Relaxed structures: Fe2Si

In Fe2Si, every Fe atom was replaced by Cr, Co or Ni. Each began in the structure of Fe2Si, and the atoms and the lattice relaxed within its symmetry.

Fe2Si (P-3m1), spin-polarized, relaxed in PBE (VASP):
{"group": "P-3m1", "cell": {"a": 3.926, "c": 4.834}, "sites": [["Fe", "1a", 0, 0, 0], ["Fe", "1b", 0, 0, 0.5], ["Fe", "2d", "1/3", "2/3", 0.6782], ["Si", "2d", "1/3", "2/3", 0.1804]]}
